Crystal record: Cd3Mn3B4O12 (R3)

The starting structure is that of Cd3Zn3B4O12 (R3), with Cd replaced by Mn, and Zn replaced by Cd.

VASP relaxed the atoms and the lattice in PBE+U, with PBE PAW potentials (B, O, Mn_pv, Cd), a 520 eV cutoff, Gaussian smearing of 0.05 eV, U = 3.9 eV on Mn d and 4×4×4 k-points along the computed cell's own vectors. r2SCAN was run once at that geometry, with no U, from the same starting spins. The spins are collinear and spin–orbit coupling is left out, so no moment has an orbital part. An atom's moment is the part within a sphere round it, so the atoms' moments needn't add up to the cell's. In a test, such moments on V to Ni lay typically 0.2 to 0.4 μB from measured ordered moments. In a test, a search of spin orders like the one below ended with antiparallel spins for three in four known antiferromagnets, and with parallel ones for seven in eight ferromagnets.

Computing times, on virtual CPUs of a shared server
Method | k-points | Work | Runs | Total CPU time
PBE+U (VASP) | 4×4×4 | 1 cell of 22 atoms, relaxed | 5 | 2.3 h
r2SCAN (VASP) | 4×4×4 | 1 cell of 22 atoms, fixed geometry | 1 | 78 min
A total includes any relaxation, mostly from another method's geometry, and further runs for band edges, spin states, other properties or references, whose cells and meshes can differ.

The PBE+U formation energy is against the pure elements, each relaxed by the same method but with no U on Mn. It includes the fitted corrections of Wang et al. (2021) that the Materials Project uses: −0.687 eV for each O and −1.668 eV for each Mn. In a test on known compounds, such values lay typically 0.05 eV per atom from measured enthalpies, and over 0.18 in one case of ten. It doesn't show whether the crystal is stable against other compounds.

Net spin moment of the 22-atom cell: PBE+U gives 5.00 μB, r2SCAN gives 4.99 μB
Formation energy: PBE+U gives −2.245 eV/atom
Volume: PBE+U gives 12.75 Å³ per atom

In PBE+U the state given has antiparallel spins that don't cancel, and a gap at the computed k-points. Its spins started with sizes of 5 μB on Mn. The crystal was first relaxed from a start with parallel spins, and one other pattern of signs was then tried at that geometry. That lay 2 meV per atom of Mn below the first state, so it was relaxed in its turn and is the one given. The first had parallel spins, with a net moment of 15.00 μB for this cell. So small a difference leaves the true order open. The relaxation kept the symmetry of the atoms and their starting spins. Any distortions of under 0.02 Å were then averaged out.

The crystal is trigonal (R3). Its 22-atom cell in extended XYZ format, in Å:
22
Lattice="4.3293 2.4995 4.3199 -4.3293 2.4995 4.3199 0 -4.9991 4.3199" pbc="T T T"
B 0 0 11.696
B 0 0 5.139
B 0 0 8.397
B 0 0 1.837
O 3.282 -1.586 7.382
O -0.267 3.635 7.382
O -3.015 -2.049 7.382
O 0.106 -1.386 5.142
O 1.147 0.785 5.142
O -1.253 0.601 5.142
O 1.18 0.734 8.404
O -1.226 0.654 8.404
O 0.046 -1.389 8.404
O 1.286 0.523 1.841
O -1.096 0.853 1.841
O -0.191 -1.375 1.841
Mn -1.392 -2.71 4.63
Mn 3.043 0.149 4.63
Mn -1.651 2.561 4.63
Cd 1.305 -2.366 6.789
Cd 1.397 2.313 6.789
Cd -2.702 0.053 6.789

Spin moments in μB, in the same order of atoms:
PBE+U: 0.00 0.00 0.00 0.00 0.02 0.02 −0.01 0.02 0.02 −0.02 0.02 0.01 −0.01 −0.01 0.02 0.02 4.61 4.61 −4.61 0.00 0.01 0.00
r2SCAN: 0.01 0.01 0.00 0.00 0.04 0.03 −0.03 0.03 0.04 −0.03 0.03 0.03 −0.02 −0.02 0.03 0.03 4.52 4.52 −4.52 0.00 0.01 0.00